Relaxed structures: CaWF6

In CaWF6, every Ca atom was replaced by Mg, Ba or Pb. Each began in the structure of CaWF6, and the atoms and the lattice relaxed within its symmetry.

CaWF6 (Fm-3m), relaxed in r2SCAN (our DFT code):
{"group": "Fm-3m", "cell": {"a": 8.411}, "sites": [["Ca", "4a", 0, 0, 0], ["F", "24e", 0, 0, 0.2668], ["W", "4b", 0, 0, 0.5]]}

CaWF6 (Fm-3m), relaxed in rSCAN (VASP):
{"group": "Fm-3m", "cell": {"a": 8.423}, "sites": [["Ca", "4a", 0, 0, 0], ["F", "24e", 0, 0, 0.2662], ["W", "4b", 0, 0, 0.5]]}

CaWF6 (Fm-3m), relaxed in MS-PBEl (VASP):
{"group": "Fm-3m", "cell": {"a": 8.537}, "sites": [["Ca", "4a", 0, 0, 0], ["F", "24e", 0, 0, 0.2681], ["W", "4b", 0, 0, 0.5]]}

CaWF6 (Fm-3m), relaxed in LDA (SIESTA):
{"group": "Fm-3m", "cell": {"a": 8.242}, "sites": [["Ca", "4a", 0, 0, 0], ["F", "24e", 0, 0, 0.2644], ["W", "4b", 0, 0, 0.5]]}

MgWF6 (Fm-3m), relaxed in PBEsol (our DFT code):
{"group": "Fm-3m", "cell": {"a": 7.876}, "sites": [["F", "24e", 0, 0, 0.2512], ["Mg", "4a", 0, 0, 0], ["W", "4b", 0, 0, 0.5]]}

MgWF6 (Fm-3m), relaxed in rSCAN (VASP):
{"group": "Fm-3m", "cell": {"a": 7.848}, "sites": [["F", "24e", 0, 0, 0.2492], ["Mg", "4a", 0, 0, 0], ["W", "4b", 0, 0, 0.5]]}

MgWF6 (Fm-3m), relaxed in MS-PBEl (VASP):
{"group": "Fm-3m", "cell": {"a": 7.953}, "sites": [["F", "24e", 0, 0, 0.2512], ["Mg", "4a", 0, 0, 0], ["W", "4b", 0, 0, 0.5]]}

MgWF6 (Fm-3m), relaxed in LDA (SIESTA):
{"group": "Fm-3m", "cell": {"a": 7.758}, "sites": [["F", "24e", 0, 0, 0.2495], ["Mg", "4a", 0, 0, 0], ["W", "4b", 0, 0, 0.5]]}

BaWF6 (Fm-3m), relaxed in r2SCAN (our DFT code):
{"group": "Fm-3m", "cell": {"a": 9.108}, "sites": [["Ba", "4a", 0, 0, 0], ["F", "24e", 0, 0, 0.2844], ["W", "4b", 0, 0, 0.5]]}

BaWF6 (Fm-3m), relaxed in PBEsol (our DFT code):
{"group": "Fm-3m", "cell": {"a": 9.048}, "sites": [["Ba", "4a", 0, 0, 0], ["F", "24e", 0, 0, 0.2833], ["W", "4b", 0, 0, 0.5]]}

BaWF6 (Fm-3m), relaxed in rSCAN (VASP):
{"group": "Fm-3m", "cell": {"a": 9.101}, "sites": [["Ba", "4a", 0, 0, 0], ["F", "24e", 0, 0, 0.2834], ["W", "4b", 0, 0, 0.5]]}

BaWF6 (Fm-3m), relaxed in MS-PBEl (VASP):
{"group": "Fm-3m", "cell": {"a": 9.191}, "sites": [["Ba", "4a", 0, 0, 0], ["F", "24e", 0, 0, 0.2844], ["W", "4b", 0, 0, 0.5]]}

BaWF6 (Fm-3m), relaxed in LDA (SIESTA):
{"group": "Fm-3m", "cell": {"a": 8.888}, "sites": [["Ba", "4a", 0, 0, 0], ["F", "24e", 0, 0, 0.2811], ["W", "4b", 0, 0, 0.5]]}

PbWF6 (Fm-3m), relaxed in PBEsol (our DFT code):
{"group": "Fm-3m", "cell": {"a": 8.818}, "sites": [["F", "24e", 0, 0, 0.278], ["Pb", "4a", 0, 0, 0], ["W", "4b", 0, 0, 0.5]]}

PbWF6 (Fm-3m), relaxed in rSCAN (VASP):
{"group": "Fm-3m", "cell": {"a": 8.838}, "sites": [["F", "24e", 0, 0, 0.2771], ["Pb", "4a", 0, 0, 0], ["W", "4b", 0, 0, 0.5]]}

PbWF6 (Fm-3m), relaxed in MS-PBEl (VASP):
{"group": "Fm-3m", "cell": {"a": 8.925}, "sites": [["F", "24e", 0, 0, 0.2782], ["Pb", "4a", 0, 0, 0], ["W", "4b", 0, 0, 0.5]]}

PbWF6 (Fm-3m), relaxed in LDA (SIESTA):
{"group": "Fm-3m", "cell": {"a": 8.672}, "sites": [["F", "24e", 0, 0, 0.2762], ["Pb", "4a", 0, 0, 0], ["W", "4b", 0, 0, 0.5]]}

PbWF6 (Fm-3m), held on the lattice of CaWF6, relaxed in r2SCAN (our DFT code):
{"group": "Fm-3m", "cell": {"a": 8.411}, "sites": [["F", "24e", 0, 0, 0.2719], ["Pb", "4a", 0, 0, 0], ["W", "4b", 0, 0, 0.5]]}

PbWF6 (Fm-3m), held on the lattice of CaWF6, relaxed in PBEsol (our DFT code):
{"group": "Fm-3m", "cell": {"a": 8.39}, "sites": [["F", "24e", 0, 0, 0.2717], ["Pb", "4a", 0, 0, 0], ["W", "4b", 0, 0, 0.5]]}

PbWF6 (Fm-3m), held on the lattice of CaWF6, relaxed in rSCAN (VASP):
{"group": "Fm-3m", "cell": {"a": 8.423}, "sites": [["F", "24e", 0, 0, 0.2712], ["Pb", "4a", 0, 0, 0], ["W", "4b", 0, 0, 0.5]]}

PbWF6 (Fm-3m), held on the lattice of CaWF6, relaxed in MS-PBEl (VASP):
{"group": "Fm-3m", "cell": {"a": 8.537}, "sites": [["F", "24e", 0, 0, 0.2724], ["Pb", "4a", 0, 0, 0], ["W", "4b", 0, 0, 0.5]]}

PbWF6 (Fm-3m), held on the lattice of CaWF6, relaxed in LDA (SIESTA):
{"group": "Fm-3m", "cell": {"a": 8.243}, "sites": [["F", "24e", 0, 0, 0.2704], ["Pb", "4a", 0, 0, 0], ["W", "4b", 0, 0, 0.5]]}
